Crystal record: PdMnO3 (Pmma)

The starting structure is that of CaRhO3 (Cmcm), with Ca replaced by Mn, and Rh replaced by Pd.

Method
VASP relaxed the atoms and the lattice in PBE+U, with PBE PAW potentials (O, Mn_pv, Pd), a 520 eV cutoff, Gaussian smearing of 0.05 eV, U = 3.9 eV on Mn d and 5×4×3 k-points along the computed cell's own vectors. r2SCAN was run once at that geometry, with no U, from the same starting spins. The spins are collinear and spin–orbit coupling is left out, so no moment has an orbital part. An atom's moment is the part within a sphere round it, so the atoms' moments needn't add up to the cell's. In a test, such moments on V to Ni lay typically 0.2 to 0.4 μB from measured ordered moments. In a test, a search of spin orders like the one below ended with antiparallel spins for three in four known antiferromagnets, and with parallel ones for seven in eight ferromagnets.

Computing times, on virtual CPUs of a shared Intel Xeon server
Method | k-points | Work | Runs | Total CPU time
PBE+U (VASP) | 5×4×3 | 1 cell of 20 atoms, relaxed | 21 | 3.8 h
r2SCAN (VASP) | 5×4×3 | 1 cell of 20 atoms, fixed geometry | 1 | 28 min
A total includes any relaxation, mostly from another method's geometry, and further runs for band edges, spin states, other properties or references, whose cells and meshes can differ.

The PBE+U formation energy is against the pure elements, each relaxed by the same method but with no U on Mn. It includes the fitted corrections of Wang et al. (2021) that the Materials Project uses: −0.687 eV for each O and −1.668 eV for each Mn. In a test on known compounds, such values lay typically 0.05 eV per atom from measured enthalpies, and over 0.18 in one case of ten. It doesn't show whether the crystal is stable against other compounds.

Structure
The crystal is orthorhombic (Pmma). Its 20-atom cell in extended XYZ format, in Å:
20
Lattice="0.7853 -4.9882 0 6.3003 0.9919 0 0 0 7.2047" pbc="T T T"
O 3.295 -0.426 1.801
O 0.64 -4.066 5.404
O 2.167 -3.51 3.268
O 1.769 -0.982 3.937
O 2.167 -3.51 0.335
O 1.769 -0.982 6.87
O 0.145 -0.922 1.801
O 3.79 -3.57 5.404
O 5.317 -3.014 3.268
O 4.919 -0.486 3.937
O 5.317 -3.014 0.335
O 4.919 -0.486 6.87
Mn 1.932 -2.019 1.801
Mn 2.003 -2.473 5.404
Mn 5.082 -1.524 1.801
Mn 5.154 -1.977 5.404
Pd 0 0 3.602
Pd 0 0 0
Pd 3.15 0.496 3.602
Pd 3.15 0.496 0

Spin moments in μB, in the same order of atoms:
PBE+U: 0.00 0.00 −0.01 0.01 −0.01 0.01 0.00 0.00 0.01 −0.01 0.01 −0.01 4.48 −4.48 −4.48 4.48 0.00 0.00 0.00 0.00
r2SCAN: 0.00 0.00 −0.01 0.01 −0.01 0.01 0.00 0.00 0.01 −0.01 0.01 −0.01 4.29 −4.29 −4.29 4.29 0.00 0.00 0.00 0.00

Results
Net spin moment of the 20-atom cell: PBE+U gives 0.00 μB, r2SCAN gives 0.00 μB
Formation energy: PBE+U gives −1.347 eV/atom
Volume: PBE+U gives 11.60 Å³ per atom

In PBE+U the state given has antiparallel spins that cancel, and a gap at the computed k-points. Its spins started with sizes of 5 μB on Mn. The cell was doubled to hold this order. The crystal was first relaxed from a start with parallel spins, and two other patterns of signs were then tried at that geometry. The lower lay 29 meV per atom of Mn below the first state, so it was relaxed in its turn and is the one given. The first had parallel spins, with a net moment of 20.00 μB for this cell. An order that wasn't tried may lie lower. The relaxation kept the symmetry of the atoms and their starting spins. Any distortions of under 0.02 Å were then averaged out. The crystal started in the space group Cmcm and ended in Pmma. That change may belong to this one state at 0 K, and need not be seen in a sample.